Relaxed structures: Hf2S

Films of Hf2S with (10-10) faces were cut to different thicknesses. Each has the bulk's composition, and bare surfaces. The in-plane lattice was held at the bulk's, and all atoms relaxed.

The (10-10) surface of Hf2S (P63/mmc), 5.8 Å film, relaxed in PBEsol (Quantum ESPRESSO):
12
Lattice="3.3453 0 0 0 11.6686 0 0 0 17.8245" pbc="T T F"
Hf 0 1.411 6.698
Hf 0 4.423 6.698
S 1.673 8.751 7.213
S 1.673 2.917 7.789
Hf 0 7.022 8.26
Hf 0 10.481 8.26
Hf 1.673 1.187 9.564
Hf 1.673 4.647 9.564
S 0 8.751 10.036
S 0 2.917 10.612
Hf 1.673 7.245 11.126
Hf 1.673 10.257 11.126

The (10-10) surface of Hf2S (P63/mmc), 8.7 Å film, relaxed in PBEsol (Quantum ESPRESSO):
18
Lattice="3.3453 0 0 0 11.6686 0 0 0 20.7192" pbc="T T F"
Hf 0 1.39 6.623
Hf 0 4.444 6.623
S 1.673 8.751 7.305
S 1.673 2.917 7.679
Hf 0 7.017 8.289
Hf 0 10.486 8.289
Hf 1.673 1.178 9.472
Hf 1.673 4.656 9.472
S 0 8.751 10.235
S 0 2.917 10.484
Hf 1.673 7.013 11.247
Hf 1.673 10.49 11.247
Hf 0 1.183 12.431
Hf 0 4.651 12.431
S 1.673 8.751 13.04
S 1.673 2.917 13.415
Hf 0 7.224 14.096
Hf 0 10.278 14.096

The (10-10) surface of Hf2S (P63/mmc), 11.6 Å film, relaxed in PBEsol (Quantum ESPRESSO):
24
Lattice="3.3453 0 0 0 11.6686 0 0 0 23.6139" pbc="T T F"
Hf 0 1.374 6.608
Hf 0 4.46 6.608
S 1.673 8.751 7.331
S 1.673 2.917 7.642
Hf 0 7.021 8.313
Hf 0 10.482 8.313
Hf 1.673 1.171 9.432
Hf 1.673 4.664 9.432
S 0 8.751 10.27
S 0 2.917 10.424
Hf 1.673 7.013 11.27
Hf 1.673 10.489 11.27
Hf 0 1.179 12.344
Hf 0 4.655 12.344
S 1.673 8.751 13.19
S 1.673 2.917 13.344
Hf 0 7.005 14.182
Hf 0 10.498 14.182
Hf 1.673 1.186 15.301
Hf 1.673 4.648 15.301
S 0 8.751 15.972
S 0 2.917 16.283
Hf 1.673 7.208 17.006
Hf 1.673 10.295 17.006
